Relaxed structures: W2Ag

A uniaxial stress strained W2Ag along [100]. Positive strain is tensile. The atoms and the rest of the lattice relaxed, so that the only stress is the imposed one.

W2Ag (Fmmm), -1.5% uniaxial strain along [100], relaxed in PBE (Quantum ESPRESSO):
{"group": "Fmmm", "cell": {"a": 3.148, "b": 4.451, "c": 14.192}, "sites": [["Ag", "4a", 0, 0, 0], ["W", "8i", 0, 0, 0.328]]}

W2Ag (Fmmm), -0.75% uniaxial strain along [100], relaxed in PBE (Quantum ESPRESSO):
{"group": "Fmmm", "cell": {"a": 3.172, "b": 4.437, "c": 14.138}, "sites": [["Ag", "4a", 0, 0, 0], ["W", "8i", 0, 0, 0.3281]]}

W2Ag (Fmmm), +0.75% uniaxial strain along [100], relaxed in PBE (Quantum ESPRESSO):
{"group": "Fmmm", "cell": {"a": 3.22, "b": 4.41, "c": 14.039}, "sites": [["Ag", "4a", 0, 0, 0], ["W", "8i", 0, 0, 0.3284]]}

W2Ag (Fmmm), +1.5% uniaxial strain along [100], relaxed in PBE (Quantum ESPRESSO):
{"group": "Fmmm", "cell": {"a": 3.244, "b": 4.395, "c": 13.992}, "sites": [["Ag", "4a", 0, 0, 0], ["W", "8i", 0, 0, 0.3286]]}

W2Ag (Fmmm), +1.5% uniaxial strain along [100], other dimensions held, relaxed in PBE (Quantum ESPRESSO):
{"group": "Fmmm", "cell": {"a": 3.244, "b": 4.424, "c": 14.087}, "sites": [["Ag", "4a", 0, 0, 0], ["W", "8i", 0, 0, 0.3281]]}
